Relaxed structures: CsK3Se6

In CsK3Se6, a fraction x of the Se atoms was replaced by S. Every composition used one cell of 10 atoms with 6 of these sites, and the atoms and the lattice relaxed.

CsK3Se6 (Cm), relaxed in PBEsol (GPAW):
{"group": "Cm", "cell": {"a": 10.615, "b": 7.607, "c": 7.619, "beta": 91.69}, "sites": [["Cs", "2a", 0.0734, 0.5, 0.6688], ["K", "2a", 0.0952, 0, 0.9513], ["K", "2a", 0.4049, 0.5, 0.457], ["K", "2a", 0.4155, 0, 0.1703], ["Se", "2a", 0.2127, 0, 0.5001], ["Se", "2a", 0.2905, 0.5, 0.0231], ["Se", "4b", 0.1694, 0.2468, 0.3085], ["Se", "4b", 0.3345, 0.2561, 0.8331]]}
